Tetragonal InAlSn2 from first principles

The starting structure is a calculated one from the Alexandria database (agm001128223).

The geometry is from PBEsol (our DFT code, 420 eV cutoff) under symmetry constraints. Values from the machine-learned potential PET-OMAD-S follow a separate relaxation.

Computing times, on virtual CPUs of a shared AMD EPYC server
Method | k-points | One run
PBEsol (our DFT code) | 12×12×5 | 24 s on 1 CPU
r2SCAN (our DFT code) | 12×12×5 | 16 s on 1 CPU
HSE06 (our DFT code) | 10×10×4 | 48 s on 4 CPUs
PET-OMAD-S | n/a | under 1 s on 1 CPU
One run is the wall time to compute the 4-atom cell from scratch, at fixed geometry with those k-points, plus any analysis of its bands, orbitals and charges, which differs between methods.

PBEsol: This metal's shear constants change too much with the k-mesh or smearing to give. The plasma energy is the unscreened one, from the bands' slopes on the Fermi surface, which was sampled on a fine grid of its own, and not on the k-mesh. It is not the plasmon's energy, which is shifted by transitions between bands. Among metals that have been measured, Drude fits to optical data mostly come within 10% of such values for simple and noble metals. They are up to about 40% lower for transition metals and their compounds, and lower still for strongly correlated ones. The mean over directions is a root mean square. The product ρλ of resistivity and mean free path follows from the Fermi surface alone, which was sampled on a fine grid of its own, and not on the k-mesh. It assumes one mean free path λ for all electrons, and gives neither ρ nor λ by itself. The smaller it is, the less resistivity a thin film's or wire's surfaces add. As a guide to real films it is rough: among metals that have been measured, fits to resistivity against thickness match it for some, and are larger for most, at times tenfold. The mean over directions is a harmonic one.

The crystal is tetragonal (P4/mmm). Its primitive cell in JSON:
{"lattice_angstrom": [[3.4321, 0.0, 0.0], [0.0, 3.4321, 0.0], [0.0, 0.0, 8.1546]], "species": ["Al", "In", "Sn", "Sn"], "fractional": [[0.0, 0.0, 0.5], [0.0, 0.0, 0.0], [0.5, 0.5, 0.2783], [0.5, 0.5, 0.7217]]}

Method | Formation energy (eV/atom) | Volume per atom (Å³) | Drude plasma energy (mean over directions), in eV | Resistivity times mean free path, ρλ (mean over directions), in 10⁻¹⁶ Ω m²
PBEsol | 0.053 | 24.01 | 9.76 | 7.24
PET-OMAD-S | 0.064 | 23.81 | n/a | n/a

It has no band gap in PBEsol. It has none in HSE06 either. BEEF-vdW in the program VASP disagrees on the volume per atom, giving 26.12 Å³. r2SCAN in our DFT code disagrees on the formation energy, giving 0.197 eV/atom.

At 0 K, PBEsol finds an imaginary vibration in a supercell of 128 atoms, which may only come from too few k-points, though PBEsol in the program VASP finds no imaginary vibration at the zone centre. In PBEsol it is unstable against its elements.